Relaxed structures: KLiTa2O6

A uniaxial stress strained KLiTa2O6 along [0001]. Positive strain is tensile. Indices refer to the conventional cell of the ordered crystal (R3). The atoms and the rest of the lattice relaxed, so that the only stress is the imposed one.

KLiTa2O6 (R3), +1% uniaxial strain along [0001], relaxed in PBEsol (VASP):
{"group": "R3", "cell": {"a": 5.531, "c": 14.029}, "sites": [["K", "3a", 0, 0, 0.7521], ["Li", "3a", 0, 0, 0.1986], ["O", "9b", 0.0017, 0.4515, 0.2598], ["O", "9b", 0.0105, 0.5261, 0.7642], ["Ta", "3a", 0, 0, 0.5026], ["Ta", "3a", 0, 0, 0.9985]]}

KLiTa2O6 (R3), +2% uniaxial strain along [0001], relaxed in PBEsol (VASP):
{"group": "R3", "cell": {"a": 5.523, "c": 14.168}, "sites": [["K", "3a", 0, 0, 0.2482], ["Li", "3a", 0, 0, 0.8034], ["O", "9b", 0.1215, 0.3351, 0.0732], ["O", "9b", 0.1533, 0.8095, 0.5687], ["Ta", "3a", 0, 0, 0.0017], ["Ta", "3a", 0, 0, 0.4973]]}

KLiTa2O6 (R3), +3% uniaxial strain along [0001], relaxed in PBEsol (VASP):
{"group": "R3", "cell": {"a": 5.514, "c": 14.307}, "sites": [["K", "3a", 0, 0, 0.7515], ["Li", "3a", 0, 0, 0.1946], ["O", "9b", 0.0018, 0.4583, 0.2605], ["O", "9b", 0.0104, 0.5216, 0.765], ["Ta", "3a", 0, 0, 0.5027], ["Ta", "3a", 0, 0, 0.9981]]}

KLiTa2O6 (R3), +3% uniaxial strain along [0001], other dimensions held, relaxed in PBEsol (VASP):
{"group": "R3", "cell": {"a": 5.542, "c": 14.307}, "sites": [["K", "3a", 0, 0, 0.2484], ["Li", "3a", 0, 0, 0.8072], ["O", "9b", 0.1426, 0.3354, 0.0726], ["O", "9b", 0.1618, 0.818, 0.5679], ["Ta", "3a", 0, 0, 0.0019], ["Ta", "3a", 0, 0, 0.4975]]}
